Relaxed structures: Y2Se3

Sheets with different numbers of (0001) layers were taken from layered Y2Se3, stacked as in the bulk. Each sheet stands free in vacuum, and its atoms and in-plane lattice relaxed.

Y2Se3 (R-3m), relaxed in PBE+D3(BJ) (GPAW):
{"group": "R-3m", "cell": {"a": 4.087, "c": 28.366}, "sites": [["Se", "3a", 0, 0, 0], ["Se", "6c", 0, 0, 0.2194], ["Y", "6c", 0, 0, 0.3985]]}

A sheet of Y2Se3 (R-3m), 1 layer, relaxed in PBE+D3(BJ) (GPAW):
5
Lattice="4.094 0 0 -2.047 3.5455 0 0 0 19.4709" pbc="T T F"
Se 2.047 1.182 6.496
Y 0 2.364 7.877
Se 0 0 9.735
Y 2.047 1.182 11.594
Se 0 2.364 12.975

A sheet of Y2Se3 (R-3m), 2 layers, relaxed in PBE+D3(BJ) (GPAW):
10
Lattice="4.0899 0 0 -2.045 3.542 0 0 0 28.9487" pbc="T T F"
Se 2.045 1.181 6.491
Y 0 2.361 7.875
Se 0 0 9.733
Y 2.045 1.181 11.586
Se 0 2.361 12.967
Se 0 0 15.982
Y 2.045 1.181 17.363
Se 0 2.361 19.216
Y 0 0 21.074
Se 2.045 1.181 22.457

A sheet of Y2Se3 (R-3m), 3 layers, relaxed in PBE+D3(BJ) (GPAW):
15
Lattice="4.0886 0 0 -2.0443 3.5408 0 0 0 38.4264" pbc="T T F"
Se 2.044 1.18 6.49
Y 0 2.361 7.875
Se 0 0 9.733
Y 2.044 1.18 11.586
Se 0 2.361 12.968
Se 0 0 15.98
Y 2.044 1.18 17.362
Se 0 2.361 19.213
Y 0 0 21.065
Se 2.044 1.18 22.446
Se 0 2.361 25.458
Y 0 0 26.84
Se 2.044 1.18 28.693
Y 0 2.361 30.552
Se 0 0 31.936
